Crystal record: La6GeTe3S2 (C2/m)

The starting structure is a calculated one from the Alexandria database (agm004594913).

Structure relaxed by r2SCAN in our DFT code. Relaxed separately: the hybrid HSE06 (our DFT code) and PBEsol (our DFT code).

Computing times, on virtual CPUs of a shared AMD EPYC server
Method | k-points | One run
r2SCAN (our DFT code) | 5×5×4 | 2.2 min on 1 CPU
PBEsol (our DFT code) | 5×5×4 | 88 s on 1 CPU
r2SCAN+rVV10 (our DFT code) | 5×5×4 | 53 s on 2 CPUs
HSE06 (our DFT code) | 5×5×4 | 2.8 min on 8 CPUs
HISS (our DFT code) | 5×5×4 | 2.7 min on 8 CPUs
One run is the wall time to compute the 12-atom cell from scratch, at fixed geometry with those k-points, plus any analysis of its bands, orbitals and charges, which differs between methods.

The formation energy's elemental references include the S8 molecule. HSE06 tends to make a metal's bands too wide and its moments too large, so a GGA is often nearer to measurement. The density of states is a broadened average over interpolated bands, and can be 20% or more from the value at the Fermi level itself.

data_La6GeTe3S2
_symmetry_space_group_name_H-M 'C2/m'
_symmetry_Int_Tables_number 12
_cell_length_a 7.571
_cell_length_b 13.109
_cell_length_c 7.854
_cell_angle_alpha 90
_cell_angle_beta 108.71
_cell_angle_gamma 90
loop_
_atom_site_label
_atom_site_fract_x
_atom_site_fract_y
_atom_site_fract_z
S1 0 0.333 0
Ge1 0 0 0
Te1 0 0.5 0.5
Te2 0 0.1657 0.5
La1 0.7375 0 0.2169
La2 0.2398 0.1673 0.218

Formation energy (eV/atom): r2SCAN gives −1.950, HSE06 gives −1.910, PBEsol gives −1.720
Volume per atom (Å³): r2SCAN gives 30.76, HSE06 gives 30.33, PBEsol gives 29.31
Bulk modulus (GPa): r2SCAN gives 64, PBEsol gives 68
Density of states within 0.4 eV of E_F (states/eV per atom): r2SCAN gives 0.46, HSE06 gives 0.37, PBEsol gives 0.48
Shear modulus (GPa): r2SCAN gives 35, PBEsol gives 35
Debye temperature from elasticity (K): r2SCAN gives 254, PBEsol gives 252

It has no band gap in r2SCAN, and the states at the Fermi level are mainly La d. It has none in HSE06 or HISS either. PBEsol in the program GPAW has no result, as it didn't converge within the allowed steps.

At 0 K, PBEsol finds no imaginary vibration at the zone centre.